Relaxed structures: BaHOBr

Superlattices of BaHOBr and BaHOCl were built with (0001) interfaces. Each has n planes of Br and then n of Cl, and n was varied. Indices refer to the conventional cell of the ordered crystal (P63mc). Each stands free: its atoms and lattice relaxed, so the two kinds of layer share one in-plane lattice. The two pure crystals are given unstrained, in the same structure.

BaHOBr (P63mc), relaxed in HSE06 (VASP):
{"group": "P6_3mc", "cell": {"a": 4.476, "c": 10.999}, "sites": [["Ba", "2b", "1/3", "2/3", 0.0024], ["Br", "2b", "1/3", "2/3", 0.3079], ["H", "2a", 0, 0, 0.1497], ["O", "2a", 0, 0, 0.0618]]}

BaHOBr (P63mc), relaxed in optPBE-vdW (VASP):
{"group": "P6_3mc", "cell": {"a": 4.491, "c": 11.043}, "sites": [["Ba", "2b", "1/3", "2/3", 0.0012], ["Br", "2b", "1/3", "2/3", 0.3061], ["H", "2a", 0, 0, 0.1516], ["O", "2a", 0, 0, 0.0629]]}

BaHOBr (P63mc), relaxed in PBEsol+D3(BJ) (SIESTA):
{"group": "P6_3mc", "cell": {"a": 4.361, "c": 10.721}, "sites": [["Ba", "2b", "1/3", "2/3", 0.9995], ["Br", "2b", "1/3", "2/3", 0.3024], ["H", "2a", 0, 0, 0.1563], ["O", "2a", 0, 0, 0.0636]]}

Ba2H2O2BrCl (P3m1), 1 + 1 superlattice, relaxed in PBEsol (VASP):
{"group": "P3m1", "cell": {"a": 4.4, "c": 10.48}, "sites": [["Ba", "1a", 0, 0, 0.0064], ["Ba", "1c", "2/3", "1/3", 0.4899], ["Br", "1c", "2/3", "1/3", 0.8043], ["Cl", "1a", 0, 0, 0.3068], ["H", "1b", "1/3", "2/3", 0.1638], ["H", "1b", "1/3", "2/3", 0.6479], ["O", "1b", "1/3", "2/3", 0.0702], ["O", "1b", "1/3", "2/3", 0.5542]]}

Ba2H2O2BrCl (P3m1), 1 + 1 superlattice, relaxed in r2SCAN (VASP):
{"group": "P3m1", "cell": {"a": 4.456, "c": 10.613}, "sites": [["Ba", "1a", 0, 0, 0.0074], ["Ba", "1c", "2/3", "1/3", 0.4905], ["Br", "1c", "2/3", "1/3", 0.8054], ["Cl", "1a", 0, 0, 0.3077], ["H", "1b", "1/3", "2/3", 0.1622], ["H", "1b", "1/3", "2/3", 0.6455], ["O", "1b", "1/3", "2/3", 0.0708], ["O", "1b", "1/3", "2/3", 0.5541]]}

Ba2H2O2BrCl (P3m1), 1 + 1 superlattice, relaxed in optPBE-vdW (VASP):
{"group": "P3m1", "cell": {"a": 4.475, "c": 10.692}, "sites": [["Ba", "1a", 0, 0, 0.0067], ["Ba", "1c", "2/3", "1/3", 0.4895], ["Br", "1c", "2/3", "1/3", 0.8051], ["Cl", "1a", 0, 0, 0.3072], ["H", "1b", "1/3", "2/3", 0.1631], ["H", "1b", "1/3", "2/3", 0.6461], ["O", "1b", "1/3", "2/3", 0.0716], ["O", "1b", "1/3", "2/3", 0.5545]]}

Ba2H2O2BrCl (P3m1), 1 + 1 superlattice, relaxed in PBEsol+D3(BJ) (SIESTA):
{"group": "P3m1", "cell": {"a": 4.357, "c": 10.37}, "sites": [["Ba", "1a", 0, 0, 0.0051], ["Ba", "1c", "2/3", "1/3", 0.4877], ["Br", "1c", "2/3", "1/3", 0.8015], ["Cl", "1a", 0, 0, 0.3041], ["H", "1b", "1/3", "2/3", 0.1677], ["H", "1b", "1/3", "2/3", 0.6506], ["O", "1b", "1/3", "2/3", 0.072], ["O", "1b", "1/3", "2/3", 0.5548]]}

Ba2H2O2BrCl (P3m1), 2 + 2 superlattice, relaxed in HSE06 (VASP):
{"group": "P3m1", "cell": {"a": 4.462, "c": 21.323}, "sites": [["Ba", "1a", 0, 0, 0.0081], ["Ba", "1a", 0, 0, 0.4914], ["Ba", "1c", "2/3", "1/3", 0.2498], ["Ba", "1c", "2/3", "1/3", 0.7497], ["Br", "1a", 0, 0, 0.6493], ["Br", "1c", "2/3", "1/3", 0.9078], ["Cl", "1a", 0, 0, 0.1588], ["Cl", "1c", "2/3", "1/3", 0.4003], ["H", "1b", "1/3", "2/3", 0.0846], ["H", "1b", "1/3", "2/3", 0.3262], ["H", "1b", "1/3", "2/3", 0.568], ["H", "1b", "1/3", "2/3", 0.8261], ["O", "1b", "1/3", "2/3", 0.0392], ["O", "1b", "1/3", "2/3", 0.2809], ["O", "1b", "1/3", "2/3", 0.5226], ["O", "1b", "1/3", "2/3", 0.7808]]}

Ba2H2O2BrCl (P3m1), 2 + 2 superlattice, relaxed in PBEsol (VASP):
{"group": "P3m1", "cell": {"a": 4.4, "c": 20.958}, "sites": [["Ba", "1a", 0, 0, 0.0074], ["Ba", "1a", 0, 0, 0.4907], ["Ba", "1c", "2/3", "1/3", 0.2492], ["Ba", "1c", "2/3", "1/3", 0.749], ["Br", "1a", 0, 0, 0.6479], ["Br", "1c", "2/3", "1/3", 0.9064], ["Cl", "1a", 0, 0, 0.1576], ["Cl", "1c", "2/3", "1/3", 0.3992], ["H", "1b", "1/3", "2/3", 0.0862], ["H", "1b", "1/3", "2/3", 0.328], ["H", "1b", "1/3", "2/3", 0.5697], ["H", "1b", "1/3", "2/3", 0.8279], ["O", "1b", "1/3", "2/3", 0.0393], ["O", "1b", "1/3", "2/3", 0.2812], ["O", "1b", "1/3", "2/3", 0.5229], ["O", "1b", "1/3", "2/3", 0.781]]}

Ba2H2O2BrCl (P3m1), 2 + 2 superlattice, relaxed in r2SCAN (VASP):
{"group": "P3m1", "cell": {"a": 4.456, "c": 21.226}, "sites": [["Ba", "1a", 0, 0, 0.0079], ["Ba", "1a", 0, 0, 0.491], ["Ba", "1c", "2/3", "1/3", 0.2495], ["Ba", "1c", "2/3", "1/3", 0.7494], ["Br", "1a", 0, 0, 0.6485], ["Br", "1c", "2/3", "1/3", 0.907], ["Cl", "1a", 0, 0, 0.1581], ["Cl", "1c", "2/3", "1/3", 0.3995], ["H", "1b", "1/3", "2/3", 0.0853], ["H", "1b", "1/3", "2/3", 0.327], ["H", "1b", "1/3", "2/3", 0.5685], ["H", "1b", "1/3", "2/3", 0.8269], ["O", "1b", "1/3", "2/3", 0.0396], ["O", "1b", "1/3", "2/3", 0.2813], ["O", "1b", "1/3", "2/3", 0.5228], ["O", "1b", "1/3", "2/3", 0.7812]]}

Ba2H2O2BrCl (P3m1), 2 + 2 superlattice, relaxed in optPBE-vdW (VASP):
{"group": "P3m1", "cell": {"a": 4.475, "c": 21.384}, "sites": [["Ba", "1a", 0, 0, 0.0077], ["Ba", "1a", 0, 0, 0.4904], ["Ba", "1c", "2/3", "1/3", 0.2491], ["Ba", "1c", "2/3", "1/3", 0.749], ["Br", "1a", 0, 0, 0.6482], ["Br", "1c", "2/3", "1/3", 0.9069], ["Cl", "1a", 0, 0, 0.158], ["Cl", "1c", "2/3", "1/3", 0.3992], ["H", "1b", "1/3", "2/3", 0.0859], ["H", "1b", "1/3", "2/3", 0.3274], ["H", "1b", "1/3", "2/3", 0.5686], ["H", "1b", "1/3", "2/3", 0.8272], ["O", "1b", "1/3", "2/3", 0.0401], ["O", "1b", "1/3", "2/3", 0.2816], ["O", "1b", "1/3", "2/3", 0.5228], ["O", "1b", "1/3", "2/3", 0.7814]]}

Ba2H2O2BrCl (P3m1), 2 + 2 superlattice, relaxed in PBEsol+D3(BJ) (SIESTA):
{"group": "P3m1", "cell": {"a": 4.356, "c": 20.739}, "sites": [["Ba", "1a", 0, 0, 0.0069], ["Ba", "1a", 0, 0, 0.4894], ["Ba", "1c", "2/3", "1/3", 0.2482], ["Ba", "1c", "2/3", "1/3", 0.7482], ["Br", "1a", 0, 0, 0.6464], ["Br", "1c", "2/3", "1/3", 0.9051], ["Cl", "1a", 0, 0, 0.1565], ["Cl", "1c", "2/3", "1/3", 0.3976], ["H", "1b", "1/3", "2/3", 0.0882], ["H", "1b", "1/3", "2/3", 0.3297], ["H", "1b", "1/3", "2/3", 0.5709], ["H", "1b", "1/3", "2/3", 0.8296], ["O", "1b", "1/3", "2/3", 0.0403], ["O", "1b", "1/3", "2/3", 0.2819], ["O", "1b", "1/3", "2/3", 0.523], ["O", "1b", "1/3", "2/3", 0.7817]]}

BaHOCl (P63mc), relaxed in HSE06 (VASP):
{"group": "P6_3mc", "cell": {"a": 4.445, "c": 10.319}, "sites": [["Ba", "2b", "1/3", "2/3", 0.9963], ["Cl", "2b", "1/3", "2/3", 0.3081], ["H", "2a", 0, 0, 0.1555], ["O", "2a", 0, 0, 0.0619]]}

BaHOCl (P63mc), relaxed in PBEsol (VASP):
{"group": "P6_3mc", "cell": {"a": 4.389, "c": 10.141}, "sites": [["Ba", "2b", "1/3", "2/3", 0.995], ["Cl", "2b", "1/3", "2/3", 0.3058], ["H", "2a", 0, 0, 0.1589], ["O", "2a", 0, 0, 0.0622]]}

BaHOCl (P63mc), relaxed in r2SCAN (VASP):
{"group": "P6_3mc", "cell": {"a": 4.442, "c": 10.271}, "sites": [["Ba", "2b", "1/3", "2/3", 0.9957], ["Cl", "2b", "1/3", "2/3", 0.3066], ["H", "2a", 0, 0, 0.157], ["O", "2a", 0, 0, 0.0626]]}

BaHOCl (P63mc), relaxed in optPBE-vdW (VASP):
{"group": "P6_3mc", "cell": {"a": 4.46, "c": 10.342}, "sites": [["Ba", "2b", "1/3", "2/3", 0.9947], ["Cl", "2b", "1/3", "2/3", 0.3061], ["H", "2a", 0, 0, 0.1578], ["O", "2a", 0, 0, 0.0632]]}

BaHOCl (P63mc), relaxed in PBEsol+D3(BJ) (SIESTA):
{"group": "P6_3mc", "cell": {"a": 4.352, "c": 10.011}, "sites": [["Ba", "2b", "1/3", "2/3", 0.993], ["Cl", "2b", "1/3", "2/3", 0.3031], ["H", "2a", 0, 0, 0.1624], ["O", "2a", 0, 0, 0.0633]]}
